Trigonal RbBa2TlI6 from first principles

This crystal was modelled from KBa2TlI6 (R3) by replacing K by Rb.

Method
The geometry is from r2SCAN (our DFT code, 500 eV cutoff) under symmetry constraints. Single-point runs followed with the hybrid HSE06 (VASP). Values from PBEsol (our DFT code) follow a separate relaxation.

Computing times, on virtual CPUs of a shared Intel Xeon server
Method | k-points | One run
r2SCAN (our DFT code) | 4×4×4 | 3 min on 2 CPUs
PBEsol (our DFT code) | 4×4×4 | 1.9 min on 1 CPU
TASK (VASP) | 4×4×4 | not given
r2SCAN+D4 (our DFT code) | 4×4×4 | 1.8 min on 4 CPUs
HISS (our DFT code) | 2×2×2 | 1.8 min on 2 CPUs
HSE06 (VASP) | 2×2×2 | not given
One run is the wall time to compute the 10-atom cell from scratch, at fixed geometry with those k-points, plus any analysis of its bands, orbitals and charges, which differs between methods.

Spin-orbit coupling is left out of the properties listed below, though the crystal holds I and Tl. The formation energy's elemental references include the I2 molecule.

Properties
Band gap (eV): r2SCAN gives 4.37, HSE06 gives 4.79, PBEsol gives 3.88
Formation energy (eV/atom): r2SCAN gives −1.855, PBEsol gives −1.649
Volume per atom (Å³): r2SCAN gives 54.00, PBEsol gives 51.06
Bulk modulus (GPa): PBEsol gives 13
Harmonic-mean electron mass (m_e): r2SCAN gives 1.313
Long-wavelength refractive index: r2SCAN gives 1.78, PBEsol gives 1.88

In r2SCAN the gap is nearly direct; the valence edge is mainly I p.

Stability
At 0 K, r2SCAN finds a vibration that is very soft or unstable.

Structure
The crystal is trigonal (R3). Its primitive cell in JSON:
{"lattice_angstrom": [[4.4934, 2.5943, 7.721], [-4.4934, 2.5943, 7.721], [0.0, -5.1885, 7.721]], "species": ["Rb", "I", "I", "I", "I", "I", "I", "Ba", "Ba", "Tl"], "fractional": [[0.9943, 0.9943, 0.9943], [0.4157, 0.8162, 0.09], [0.8162, 0.09, 0.4157], [0.09, 0.4157, 0.8162], [0.3318, 0.91, 0.5753], [0.91, 0.5753, 0.3318], [0.5753, 0.3318, 0.91], [0.7053, 0.7053, 0.7053], [0.2018, 0.2018, 0.2018], [0.5019, 0.5019, 0.5019]]}